Relaxed structures: PtTe2

In PtTe2, every Pt atom was replaced by V, Zr, Mo or Hf. Each began in the structure of PtTe2, and the atoms and the lattice relaxed within its symmetry.

VTe2 (P-3m1), spin-polarized, relaxed in PBEsol (VASP):
{"group": "P-3m1", "cell": {"a": 3.557, "c": 6.475}, "sites": [["Te", "2d", "1/3", "2/3", 0.7373], ["V", "1a", 0, 0, 0]]}

VTe2 (P-3m1), held on the lattice of PtTe2, spin-polarized, relaxed in PBEsol (VASP):
{"group": "P-3m1", "cell": {"a": 4.042, "c": 5.144}, "sites": [["Te", "2d", "1/3", "2/3", 0.7369], ["V", "1a", 0, 0, 0]]}
